HoNiSn4 (Cmmm)

The starting structure is Materials Project mp-1212090.

Method
VASP relaxed the atoms and the lattice in PBE, with PBE PAW potentials (Ni_pv, Sn_d, Ho_3), a 520 eV cutoff, Gaussian smearing of 0.1 eV and 6×6×6 k-points along the computed cell's own vectors. The spins are collinear and spin–orbit coupling is left out, so no moment has an orbital part. An atom's moment is the part within a sphere round it, so the atoms' moments needn't add up to the cell's.

Computing times, on virtual CPUs of a shared Intel Xeon server
Method | k-points | Work | Runs | Total CPU time
PBE (VASP) | 6×6×6 | 1 cell of 12 atoms, relaxed | 7 | 16 h
A total includes any relaxation, mostly from another method's geometry, and further runs for band edges, spin states, other properties or references, whose cells and meshes can differ.

A machine-learned potential finds that the relaxed structure, once disturbed, distorts and gains about 45 meV per atom or more. The 4f electrons of Ho are frozen in the core, as in Ho³⁺, so no computed moment includes theirs. By Hund's rules the free ion has 10 μB, from spin and orbit together, and a crystal's field can lower that. The PBE formation energy is against the pure elements, each relaxed by the same method, and has no fitted corrections. In a test on known compounds, such values lay typically 0.05 eV per atom from measured enthalpies, and over 0.18 in one case of ten. It doesn't show whether the crystal is stable against other compounds.

Results
Property | Method and value
Net spin moment of the 12-atom cell, without the 4f electrons of Ho | PBE gives 0.00 μB
Formation energy | PBE gives −0.337 eV/atom
Volume | PBE gives 23.51 Å³ per atom

In PBE the state given has no atom with a moment of 0.1 μB or more, and no gap or one of under 0.1 eV. Its spins started with sizes of 1.5 μB on Ni. The crystal was first relaxed from a start with parallel spins, and two other patterns of signs were then tried at that geometry. Both ended with much the same moments as the first. An order that wasn't tried may lie lower. The relaxation kept the symmetry of the atoms and their starting spins. Any distortions of under 0.02 Å were then averaged out.

Structure
The crystal is orthorhombic, Cmmm (No. 65), with a = 4.406 Å, b = 28.565 Å, c = 4.483 Å. These and the sites are of the conventional cell, and the computed one has 12 atoms.

Element | Site | Position | Spin moment in PBE, without the 4f electrons of Ho (μB)
Ni | 4i | 0, 0.4475, 0 | 0.00
Sn | 4j | 0, 0.3912, 1/2 | 0.00
Sn | 4i | 0, 0.2858, 0 | 0.00
Sn | 4i | 0, 0.1096, 0 | 0.00
Sn | 2a | 0, 0, 0 | 0.00
Sn | 2c | 0, 1/2, 1/2 | 0.00
Ho | 4j | 0, 0.1939, 1/2 | 0.00